Relaxed structures: TiIrGe

Films of TiIrGe with (001) faces were cut to different thicknesses. Each has the bulk's composition, and bare surfaces. The in-plane lattice was held at the bulk's, and all atoms relaxed.

The (001) surface of TiIrGe (Pnma), 3.7 Å film, relaxed in r2SCAN:
6
Lattice="6.2947 0 0 0 3.9432 0 0 0 15.7744" pbc="T T F"
Ge 5.547 0.986 6.417
Ti 2.5 2.957 6.992
Ir 1.313 0.986 7.864
Ir 4.982 2.957 7.91
Ti 3.794 0.986 8.782
Ge 0.748 2.957 9.358

The (001) surface of TiIrGe (Pnma), 3.7 Å film, relaxed in PBEsol:
6
Lattice="6.2307 0 0 0 3.9333 0 0 0 15.7744" pbc="T T F"
Ge 5.447 0.983 6.418
Ti 2.49 2.95 6.995
Ir 1.287 0.983 7.858
Ir 4.943 2.95 7.917
Ti 3.741 0.983 8.78
Ge 0.784 2.95 9.356

The (001) surface of TiIrGe (Pnma), 7.3 Å film, relaxed in r2SCAN:
12
Lattice="6.2947 0 0 0 3.9432 0 0 0 19.4469" pbc="T T F"
Ge 5.06 0.986 6.662
Ti 2.805 2.957 6.686
Ir 1.223 0.986 7.408
Ir 5.149 2.957 8.288
Ge 1.279 2.957 8.875
Ti 3.368 0.986 9.008
Ti 0.221 0.986 10.438
Ge 4.426 2.957 10.572
Ir 2.002 2.957 11.159
Ir 4.37 0.986 12.039
Ge 1.913 0.986 12.785
Ti 5.953 2.957 12.761

The (001) surface of TiIrGe (Pnma), 7.3 Å film, relaxed in PBEsol:
12
Lattice="6.2307 0 0 0 3.9333 0 0 0 19.4469" pbc="T T F"
Ge 4.961 0.983 6.704
Ti 2.779 2.95 6.733
Ir 1.195 0.983 7.439
Ir 5.138 2.95 8.268
Ge 1.309 2.95 8.904
Ti 3.31 0.983 9.036
Ti 0.195 0.983 10.411
Ge 4.424 2.95 10.543
Ir 2.023 2.95 11.179
Ir 4.31 0.983 12.007
Ge 1.846 0.983 12.743
Ti 5.894 2.95 12.714

The (001) surface of TiIrGe (Pnma), 11.0 Å film, relaxed in r2SCAN:
18
Lattice="6.2947 0 0 0 3.9432 0 0 0 23.1194" pbc="T T F"
Ge 5.164 0.986 6.629
Ti 2.945 2.957 6.666
Ir 1.353 0.986 7.391
Ir 5.136 2.957 8.277
Ge 1.288 2.957 8.841
Ti 3.439 0.986 9.087
Ti 0.15 0.986 10.289
Ge 4.606 2.957 10.648
Ir 2.138 2.957 11.091
Ir 4.157 0.986 12.029
Ge 1.689 0.986 12.471
Ti 6.145 2.957 12.831
Ti 2.856 2.957 14.032
Ge 5.007 0.986 14.279
Ir 1.159 0.986 14.842
Ir 4.942 2.957 15.728
Ti 3.349 0.986 16.453
Ge 1.131 2.957 16.49

The (001) surface of TiIrGe (Pnma), 11.0 Å film, relaxed in PBEsol:
18
Lattice="6.2307 0 0 0 3.9333 0 0 0 23.1194" pbc="T T F"
Ge 4.993 0.983 6.715
Ti 2.875 2.95 6.74
Ir 1.252 0.983 7.442
Ir 5.136 2.95 8.283
Ge 1.32 2.95 8.874
Ti 3.337 0.983 9.142
Ti 0.154 0.983 10.286
Ge 4.584 2.95 10.628
Ir 2.124 2.95 11.132
Ir 4.107 0.983 11.987
Ge 1.647 0.983 12.491
Ti 6.076 2.95 12.833
Ti 2.893 2.95 13.978
Ge 4.91 0.983 14.245
Ir 1.095 0.983 14.836
Ir 4.979 2.95 15.678
Ti 3.356 0.983 16.379
Ge 1.238 2.95 16.405

The (001) surface of TiIrGe (Pnma), 14.7 Å film, relaxed in r2SCAN:
24
Lattice="6.2947 0 0 0 3.9432 0 0 0 26.792" pbc="T T F"
Ge 5.124 0.986 6.634
Ti 2.905 2.957 6.67
Ir 1.312 0.986 7.397
Ir 5.105 2.957 8.28
Ge 1.26 2.957 8.844
Ti 3.412 0.986 9.09
Ti 0.12 0.986 10.275
Ge 4.594 2.957 10.658
Ir 2.101 2.957 11.1
Ir 4.091 0.986 11.994
Ge 1.633 0.986 12.474
Ti 6.111 2.957 12.916
Ti 2.963 2.957 13.876
Ge 4.781 0.986 14.318
Ir 0.944 0.986 14.798
Ir 5.248 2.957 15.692
Ge 1.447 2.957 16.134
Ti 3.267 0.986 16.517
Ti 0.265 0.986 17.702
Ge 4.407 2.957 17.948
Ir 1.957 2.957 18.512
Ir 4.46 0.986 19.394
Ti 6.052 2.957 20.122
Ge 1.977 0.986 20.158

The (001) surface of TiIrGe (Pnma), 14.7 Å film, relaxed in PBEsol:
24
Lattice="6.2307 0 0 0 3.9333 0 0 0 26.792" pbc="T T F"
Ge 5.015 0.983 6.689
Ti 2.856 2.95 6.72
Ir 1.267 0.983 7.428
Ir 5.082 2.95 8.29
Ge 1.28 2.95 8.87
Ti 3.355 0.983 9.129
Ti 0.134 0.983 10.279
Ge 4.58 2.95 10.658
Ir 2.101 2.95 11.124
Ir 4.057 0.983 11.979
Ge 1.605 0.983 12.485
Ti 6.052 2.95 12.926
Ti 2.936 2.95 13.866
Ge 4.721 0.983 14.307
Ir 0.942 0.983 14.813
Ir 5.216 2.95 15.668
Ge 1.465 2.95 16.134
Ti 3.249 0.983 16.513
Ti 0.24 0.983 17.663
Ge 4.395 2.95 17.922
Ir 1.966 2.95 18.502
Ir 4.382 0.983 19.364
Ge 1.899 0.983 20.103
Ti 5.972 2.95 20.071
